Computed properties of FeNiAsBr (P3m1)

The starting structure is that of NiTe (P6_3/mmc), with half of the Ni replaced by Fe and Te replaced by equal parts of As and Br in one ordered arrangement.

How was it computed?
VASP relaxed the cell in PBEsol, with PBE PAW potentials (Fe, Ni, As, Br), a 450 eV cutoff, Gaussian smearing of 0.1 eV. A copy was also relaxed with the machine-learned potential MACE-MPA-0.

Computing times, on virtual CPUs of a shared server
Method | k-points | One run
PBEsol (VASP) | 12×12×6 | 3.6 min on 2 CPUs
MACE-MPA-0 | n/a | under 1 s on 1 CPU
One run is the wall time to compute the 4-atom cell from scratch, at fixed geometry with those k-points, plus any analysis of its bands, orbitals and charges, which differs between methods.

A machine-learned potential finds that this structure, once disturbed, distorts and gains at least 102 meV per atom. The density of states is a broadened average over interpolated bands, and can be 20% or more from the value at the Fermi level itself. The formation energy's elemental references include the Br2 molecule. The Fermi velocity is from interpolated bands, which at times puts it 10 to 20% too low. The spins were started parallel, and another order may lie lower.

What does the calculation predict?
Property | PBEsol | MACE-MPA-0
Formation energy (eV/atom) | −0.022 | −0.083
Spin moment per atom (μB) | 0.51 | n/a
Volume per atom (Å³) | 15.99 | 18.78
Density of states at E_F (states/eV per atom) | 1.16 | n/a
Mean Fermi velocity (10⁵ m/s) | 1.9 | n/a

It has no band gap in PBEsol, and the states at the Fermi level are mainly Fe d and Ni d.

What is known of its stability?
At 0 K, MACE-MPA-0 finds almost no stiffness against one strain.

Where are the atoms?
{"space_group": "P3m1 (No. 156)", "abc_angstrom": [3.459, 3.459, 6.171], "angles": [90, 90, 120], "sites": [["Fe", "1a", 0, 0, 0.0398], ["Ni", "1a", 0, 0, 0.4502], ["As", "1b", 0.3333, 0.6667, 0.2538], ["Br", "1c", 0.6667, 0.3333, 0.7562]]}